Relaxed structures: Ca2MnIr4P3

The amount of Cu in Ca2MnIr4P3 was varied, by putting it in place of one Ir atom (site 2 of 3) in cells of 20 and 10 atoms. In each cell the atoms and the lattice relaxed.

Ca2MnIr4P3 (P-4m2), spin-polarized, not the ground state, relaxed in PBEsol:
{"group": "P-4m2", "cell": {"a": 4.02, "c": 9.759}, "sites": [["Ca", "2g", 0, 0.5, 0.7526], ["Ir", "1c", 0.5, 0.5, 0.5], ["Ir", "1d", 0, 0, 0.5], ["Ir", "2g", 0, 0.5, 0.1291], ["Mn", "1a", 0, 0, 0], ["P", "1b", 0.5, 0.5, 0], ["P", "2g", 0, 0.5, 0.3631]]}

Ca2MnIr4P3 (P-4m2), spin-polarized, not the ground state, relaxed in r2SCAN+rVV10:
{"group": "P-4m2", "cell": {"a": 4.016, "c": 10.028}, "sites": [["Ca", "2g", 0, 0.5, 0.7492], ["Ir", "1c", 0.5, 0.5, 0.5], ["Ir", "1d", 0, 0, 0.5], ["Ir", "2g", 0, 0.5, 0.1417], ["Mn", "1a", 0, 0, 0], ["P", "1b", 0.5, 0.5, 0], ["P", "2g", 0, 0.5, 0.3669]]}

Ca2MnIr4P3 (P-4m2), spin-polarized, not the ground state, relaxed in HSE06:
{"group": "P-4m2", "cell": {"a": 4.025, "c": 10.066}, "sites": [["Ca", "2g", 0, 0.5, 0.7496], ["Ir", "1c", 0.5, 0.5, 0.5], ["Ir", "1d", 0, 0, 0.5], ["Ir", "2g", 0, 0.5, 0.1459], ["Mn", "1a", 0, 0, 0], ["P", "1b", 0.5, 0.5, 0], ["P", "2g", 0, 0.5, 0.3684]]}

Cu substituting for Ir (site 2 of 3) in Ca2MnIr4P3 (P-4m2), 12.5% Cu, spin-polarized, not the ground state, relaxed in r2SCAN:
{"group": "I-42m", "cell": {"a": 5.704, "c": 20.067}, "sites": [["Ca", "8i", 0.2493, 0.2493, 0.3763], ["Cu", "2b", 0, 0, 0.5], ["Ir", "2a", 0, 0, 0], ["Ir", "4c", 0, 0.5, 0], ["Ir", "8i", 0.2496, 0.2496, 0.6805], ["Mn", "4e", 0, 0, 0.2495], ["P", "4d", 0, 0.5, 0.25], ["P", "8i", 0.2482, 0.2482, 0.0671]]}

Cu substituting for Ir (site 2 of 3) in Ca2MnIr4P3 (P-4m2), 12.5% Cu, spin-polarized, not the ground state, relaxed in PBEsol:
{"group": "I-42m", "cell": {"a": 5.68, "c": 19.539}, "sites": [["Ca", "8i", 0.2494, 0.2494, 0.3749], ["Cu", "2b", 0, 0, 0.5], ["Ir", "2a", 0, 0, 0], ["Ir", "4c", 0, 0.5, 0], ["Ir", "8i", 0.2488, 0.2488, 0.6858], ["Mn", "4e", 0, 0, 0.2484], ["P", "4d", 0, 0.5, 0.25], ["P", "8i", 0.2474, 0.2474, 0.0689]]}

Cu substituting for Ir (site 2 of 3) in Ca2MnIr4P3 (P-4m2), 12.5% Cu, spin-polarized, not the ground state, relaxed in r2SCAN+rVV10:
{"group": "I-42m", "cell": {"a": 5.681, "c": 20.034}, "sites": [["Ca", "8i", 0.2494, 0.2494, 0.3764], ["Cu", "2b", 0, 0, 0.5], ["Ir", "2a", 0, 0, 0], ["Ir", "4c", 0, 0.5, 0], ["Ir", "8i", 0.2495, 0.2495, 0.6806], ["Mn", "4e", 0, 0, 0.2494], ["P", "4d", 0, 0.5, 0.25], ["P", "8i", 0.2485, 0.2485, 0.0671]]}

Cu substituting for Ir (site 2 of 3) in Ca2MnIr4P3 (P-4m2), 12.5% Cu, spin-polarized, not the ground state, relaxed in HSE06:
{"group": "I-42m", "cell": {"a": 5.71, "c": 20.069}, "sites": [["Ca", "8i", 0.2485, 0.2485, 0.3765], ["Cu", "2b", 0, 0, 0.5], ["Ir", "2a", 0, 0, 0], ["Ir", "4c", 0, 0.5, 0], ["Ir", "8i", 0.2494, 0.2494, 0.1792], ["Mn", "4e", 0, 0, 0.2502], ["P", "4d", 0, 0.5, 0.25], ["P", "8i", 0.246, 0.246, 0.0667]]}

Cu substituting for Ir (site 2 of 3) in Ca2MnIr4P3 (P-4m2), 25% Cu, spin-polarized, not the ground state, relaxed in r2SCAN:
10
Lattice="0 -4.071 0 4.071 0 0 0 0 9.8692" pbc="T T T"
P 2.036 -2.036 0
Mn 0 0 0
Ir 2.036 0 1.347
Ca 0 -2.036 2.506
P 2.036 0 3.624
Ir 2.036 -2.036 4.935
Cu 0 0 4.935
P 0 -2.036 6.245
Ca 2.036 0 7.364
Ir 0 -2.036 8.522

Cu substituting for Ir (site 2 of 3) in Ca2MnIr4P3 (P-4m2), 25% Cu, spin-polarized, not the ground state, relaxed in PBEsol:
10
Lattice="0 -4.03 0 4.03 0 0 0 0 9.6919" pbc="T T T"
P 2.015 -2.015 0
Mn 0 0 0
Ir 2.015 0 1.233
Ca 0 -2.015 2.441
P 2.015 0 3.526
Ir 2.015 -2.015 4.846
Cu 0 0 4.846
P 0 -2.015 6.166
Ca 2.015 0 7.251
Ir 0 -2.015 8.459

Cu substituting for Ir (site 2 of 3) in Ca2MnIr4P3 (P-4m2), 25% Cu, spin-polarized, not the ground state, relaxed in r2SCAN+rVV10:
10
Lattice="0 -4.0507 0 4.0507 0 0 0 0 9.868" pbc="T T T"
P 2.025 -2.025 0
Mn 0 0 0
Ir 2.025 0 1.347
Ca 0 -2.025 2.507
P 2.025 0 3.621
Ir 2.025 -2.025 4.934
Cu 0 0 4.934
P 0 -2.025 6.247
Ca 2.025 0 7.361
Ir 0 -2.025 8.521

Cu substituting for Ir (site 2 of 3) in Ca2MnIr4P3 (P-4m2), 25% Cu, spin-polarized, not the ground state, relaxed in HSE06:
10
Lattice="0 -4.1038 0 4.1038 0 0 0 0 9.7833" pbc="T T T"
P 2.052 -2.052 0
Mn 0 0 0
Ir 2.052 0 1.359
Ca 0 -2.052 2.477
P 2.052 0 3.615
Ir 2.052 -2.052 4.892
Cu 0 0 4.892
P 0 -2.052 6.169
Ca 2.052 0 7.306
Ir 0 -2.052 8.424
